Relaxed structures: PbHg4Te5

In PbHg4Te5, every Te atom was replaced by S or Se. Each began in the structure of PbHg4Te5, and the atoms and the lattice relaxed within its symmetry.

PbHg4Te5 (I-4m2), unstable to distortion according to a learned potential, relaxed in PBEsol (VASP):
{"group": "I-4m2", "cell": {"a": 4.664, "c": 33.832}, "sites": [["Hg", "4e", 0, 0, 0.1083], ["Hg", "4e", 0, 0, 0.2973], ["Pb", "2b", 0, 0, 0.5], ["Te", "2c", 0, 0.5, 0.25], ["Te", "4f", 0, 0.5, 0.0609], ["Te", "4f", 0, 0.5, 0.6555]]}

PbHg4Te5 (I-4m2), unstable to distortion according to a learned potential, relaxed in r2SCAN (VASP):
{"group": "I-4m2", "cell": {"a": 4.708, "c": 34.176}, "sites": [["Hg", "4e", 0, 0, 0.1084], ["Hg", "4e", 0, 0, 0.2973], ["Pb", "2b", 0, 0, 0.5], ["Te", "2c", 0, 0.5, 0.25], ["Te", "4f", 0, 0.5, 0.0608], ["Te", "4f", 0, 0.5, 0.6555]]}

PbHg4Te5 (I-4m2), unstable to distortion according to a learned potential, relaxed in vdW-DF3-opt2 (Quantum ESPRESSO):
{"group": "I-4m2", "cell": {"a": 4.721, "c": 34.175}, "sites": [["Hg", "4e", 0, 0, 0.108], ["Hg", "4e", 0, 0, 0.2974], ["Pb", "2b", 0, 0, 0.5], ["Te", "2c", 0, 0.5, 0.25], ["Te", "4f", 0, 0.5, 0.0603], ["Te", "4f", 0, 0.5, 0.6553]]}

PbHg4Te5 (I-4m2), unstable to distortion according to a learned potential, relaxed in AM05 (SIESTA):
{"group": "I-4m2", "cell": {"a": 4.644, "c": 33.709}, "sites": [["Hg", "4e", 0, 0, 0.1085], ["Hg", "4e", 0, 0, 0.2971], ["Pb", "2b", 0, 0, 0.5], ["Te", "2c", 0, 0.5, 0.25], ["Te", "4f", 0, 0.5, 0.0618], ["Te", "4f", 0, 0.5, 0.6559]]}

PbHg4S5 (I-4m2), unstable to distortion according to a learned potential, relaxed in PBEsol (VASP):
{"group": "I-4m2", "cell": {"a": 4.235, "c": 30.281}, "sites": [["Hg", "4e", 0, 0, 0.108], ["Hg", "4e", 0, 0, 0.2973], ["Pb", "2b", 0, 0, 0.5], ["S", "2c", 0, 0.5, 0.25], ["S", "4f", 0, 0.5, 0.0611], ["S", "4f", 0, 0.5, 0.6554]]}

PbHg4S5 (I-4m2), unstable to distortion according to a learned potential, relaxed in r2SCAN (VASP):
{"group": "I-4m2", "cell": {"a": 4.273, "c": 30.529}, "sites": [["Hg", "4e", 0, 0, 0.1082], ["Hg", "4e", 0, 0, 0.2973], ["Pb", "2b", 0, 0, 0.5], ["S", "2c", 0, 0.5, 0.25], ["S", "4f", 0, 0.5, 0.061], ["S", "4f", 0, 0.5, 0.6555]]}

PbHg4S5 (I-4m2), unstable to distortion according to a learned potential, relaxed in AM05 (SIESTA):
{"group": "I-4m2", "cell": {"a": 4.239, "c": 30.112}, "sites": [["Hg", "4e", 0, 0, 0.1085], ["Hg", "4e", 0, 0, 0.2971], ["Pb", "2b", 0, 0, 0.5], ["S", "2c", 0, 0.5, 0.25], ["S", "4f", 0, 0.5, 0.0622], ["S", "4f", 0, 0.5, 0.656]]}

PbHg4Se5 (I-4m2), unstable to distortion according to a learned potential, relaxed in HSE06 (VASP):
{"group": "I-4m2", "cell": {"a": 4.44, "c": 31.942}, "sites": [["Hg", "4e", 0, 0, 0.108], ["Hg", "4e", 0, 0, 0.2974], ["Pb", "2b", 0, 0, 0.5], ["Se", "2c", 0, 0.5, 0.25], ["Se", "4f", 0, 0.5, 0.0605], ["Se", "4f", 0, 0.5, 0.6553]]}

PbHg4Se5 (I-4m2), unstable to distortion according to a learned potential, relaxed in r2SCAN (VASP):
{"group": "I-4m2", "cell": {"a": 4.447, "c": 31.907}, "sites": [["Hg", "4e", 0, 0, 0.1081], ["Hg", "4e", 0, 0, 0.2974], ["Pb", "2b", 0, 0, 0.5], ["Se", "2c", 0, 0.5, 0.25], ["Se", "4f", 0, 0.5, 0.0605], ["Se", "4f", 0, 0.5, 0.6553]]}

PbHg4Se5 (I-4m2), unstable to distortion according to a learned potential, relaxed in vdW-DF3-opt2 (Quantum ESPRESSO):
{"group": "I-4m2", "cell": {"a": 4.458, "c": 31.895}, "sites": [["Hg", "4e", 0, 0, 0.1078], ["Hg", "4e", 0, 0, 0.2974], ["Pb", "2b", 0, 0, 0.5], ["Se", "2c", 0, 0.5, 0.25], ["Se", "4f", 0, 0.5, 0.0602], ["Se", "4f", 0, 0.5, 0.6552]]}

PbHg4Se5 (I-4m2), unstable to distortion according to a learned potential, relaxed in AM05 (SIESTA):
{"group": "I-4m2", "cell": {"a": 4.412, "c": 31.53}, "sites": [["Hg", "4e", 0, 0, 0.1081], ["Hg", "4e", 0, 0, 0.2972], ["Pb", "2b", 0, 0, 0.5], ["Se", "2c", 0, 0.5, 0.25], ["Se", "4f", 0, 0.5, 0.0614], ["Se", "4f", 0, 0.5, 0.6557]]}
